Ca2AgSn (Amm2)

The starting structure is that of CaAg (Cmcm), with 1/2 of the Ag replaced by Sn in one ordered arrangement.

The geometry is from PBEsol (GPAW, 550 eV cutoff) under symmetry constraints. Single-point runs followed with LAK (VASP).

Computing times, on virtual CPUs of a shared server
Method | k-points | One run
PBEsol (GPAW) | 8×10×10 | 3.1 min on 6 CPUs
LAK (VASP) | 8×10×10 | not given
One run is the wall time to compute the 4-atom cell from scratch, at fixed geometry with those k-points, plus any analysis of its bands, orbitals and charges, which differs between methods.

A machine-learned potential finds that this structure, once disturbed, distorts and gains at least 9 meV per atom. The density of states is a broadened average over interpolated bands, and can be 20% or more from the value at the Fermi level itself. The Fermi velocity is from interpolated bands, which at times puts it 10 to 20% too low. A review of the runs doubts the density of states and mean Fermi velocity, as the k-mesh, or the interpolation on it, may be too coarse.

The crystal is orthorhombic (Amm2). Its primitive cell in JSON:
{"lattice_angstrom": [[0.0, 0.0, -4.7832], [4.8847, 3.7034, 0.0], [6.1299, -0.0051, 0.0]], "species": ["Ca", "Ca", "Ag", "Sn"], "fractional": [[0.5, 0.854, 0.854], [0.0, 0.1482, 0.1482], [0.5, 0.57, 0.57], [0.0, 0.4278, 0.4278]]}

Method | Formation energy (eV/atom) | Volume per atom (Å³) | Density of states at E_F (states/eV per atom) | Mean Fermi velocity (10⁵ m/s)
PBEsol | −0.491 | 27.18 | 0.55 | 4.2
LAK | n/a | n/a | 0.46 | 4.8

It has no band gap in PBEsol. Local-orbital revPBE in the program SIESTA disagrees on the volume per atom, giving 29.37 Å³. The machine-learned potential SevenNet-l3i5 has no result, as it relaxes the parent to another structure.